Relaxed structures: MgIrO4

Films of MgIrO4 with (001) faces were cut to different thicknesses. Each has the bulk's composition, and bare surfaces. Indices refer to the conventional cell of the ordered crystal (P21/c). On the tetragonal axes of the simpler crystal in which Mg and Ir aren't told apart, (001) is of the type {101}. The in-plane lattice was held at the bulk's, and all atoms relaxed.

MgIrO4 (P21/c), relaxed in PBEsol (VASP):
{"group": "P2_1/c", "cell": {"a": 5.592, "b": 4.632, "c": 5.393, "beta": 112.21}, "sites": [["Ir", "2d", 0.5, 0, 0.5], ["Mg", "2a", 0, 0, 0], ["O", "4e", 0.1767, 0.1876, 0.3727], ["O", "4e", 0.3572, 0.706, 0.6583]]}

The (001) surface of MgIrO4 (P21/c), 5.0 Å film, relaxed in r2SCAN (VASP):
12
Lattice="5.5663 0 0 0 4.6489 0 0 0 17.077" pbc="T T F"
O 3.68 3.633 6.393
O 0.809 3.111 6.632
Ir 4.789 2.566 7.302
Mg 2.135 4.547 7.378
O 3.325 1.442 7.902
O 0.417 0.973 7.988
O 4.659 3.297 9.089
O 1.752 3.766 9.175
Mg 2.942 2.222 9.699
Ir 0.287 0.242 9.775
O 4.267 0.786 10.445
O 1.396 1.309 10.684

The (001) surface of MgIrO4 (P21/c), 5.0 Å film, relaxed in PBEsol (VASP):
12
Lattice="5.592 0 0 0 4.6324 0 0 0 17.077" pbc="T T F"
O 3.717 3.609 6.402
O 0.808 3.13 6.641
Ir 4.828 2.54 7.321
Mg 2.158 4.533 7.368
O 3.336 1.444 7.904
O 0.377 0.958 7.964
O 4.723 3.274 9.113
O 1.764 3.76 9.173
Mg 2.942 2.216 9.709
Ir 0.272 0.223 9.756
O 4.292 0.814 10.436
O 1.383 1.293 10.675

The (001) surface of MgIrO4 (P21/c), 7.5 Å film, relaxed in r2SCAN (VASP):
18
Lattice="5.5663 0 0 0 4.6489 0 0 0 19.5733" pbc="T T F"
O 3.723 3.67 6.445
O 0.841 3.121 6.668
Ir 4.816 2.535 7.312
Mg 2.117 4.63 7.372
O 3.293 1.507 7.904
O 0.34 0.94 8.007
O 4.766 3.191 9.115
O 1.849 3.806 9.168
Ir 0.263 0 9.787
Mg 3.046 2.324 9.787
O 4.243 0.843 10.405
O 1.326 1.458 10.458
O 0.186 3.709 11.567
O 2.798 3.142 11.669
Mg 3.975 0.019 12.201
Ir 1.276 2.114 12.261
O 5.251 1.528 12.905
O 2.369 0.979 13.128

The (001) surface of MgIrO4 (P21/c), 7.5 Å film, relaxed in PBEsol (VASP):
18
Lattice="5.592 0 0 0 4.6324 0 0 0 19.5733" pbc="T T F"
O 3.764 3.636 6.443
O 0.843 3.112 6.672
Ir 4.853 2.499 7.326
Mg 2.145 4.59 7.367
O 3.321 1.488 7.905
O 0.34 0.928 8.012
O 4.792 3.185 9.118
O 1.846 3.779 9.167
Ir 0.264 0 9.787
Mg 3.06 2.316 9.787
O 4.274 0.853 10.406
O 1.328 1.447 10.455
O 0.188 3.704 11.561
O 2.799 3.144 11.668
Mg 3.975 0.042 12.206
Ir 1.267 2.133 12.247
O 5.277 1.52 12.902
O 2.356 0.996 13.13

The (001) surface of MgIrO4 (P21/c), 10.0 Å film, relaxed in r2SCAN (VASP):
24
Lattice="5.5663 0 0 0 4.6489 0 0 0 22.0695" pbc="T T F"
O 3.683 3.651 6.408
O 0.807 3.125 6.656
Ir 4.784 2.545 7.295
Mg 2.101 4.617 7.359
O 3.297 1.482 7.884
O 0.354 0.964 8.021
O 4.734 3.206 9.095
O 1.821 3.783 9.146
Ir 0.261 0.03 9.768
Mg 3.008 2.268 9.775
O 4.23 0.8 10.412
O 1.321 1.423 10.532
O 0.22 3.748 11.537
O 2.877 3.125 11.657
Ir 1.28 2.354 12.302
Mg 4.099 4.592 12.294
O 5.286 1.458 12.923
O 2.373 0.882 12.974
O 1.187 3.288 14.048
O 3.81 3.806 14.185
Mg 5.006 2.293 14.71
Ir 2.323 0.22 14.774
O 0.734 0.801 15.413
O 3.424 1.327 15.662

The (001) surface of MgIrO4 (P21/c), 10.0 Å film, relaxed in PBEsol (VASP):
24
Lattice="5.592 0 0 0 4.6324 0 0 0 22.0695" pbc="T T F"
O 3.729 3.623 6.416
O 0.812 3.132 6.664
Ir 4.828 2.514 7.318
Mg 2.133 4.587 7.358
O 3.326 1.47 7.895
O 0.357 0.962 8.034
O 4.768 3.203 9.105
O 1.829 3.772 9.155
Ir 0.265 0.028 9.772
Mg 3.021 2.266 9.783
O 4.264 0.815 10.41
O 1.325 1.423 10.539
O 0.223 3.739 11.53
O 2.876 3.132 11.66
Ir 1.283 2.344 12.298
Mg 4.119 4.582 12.287
O 5.311 1.456 12.915
O 2.372 0.887 12.964
O 1.191 3.278 14.035
O 3.814 3.787 14.175
Mg 5.007 2.271 14.711
Ir 2.312 0.197 14.752
O 0.736 0.816 15.406
O 3.411 1.307 15.653
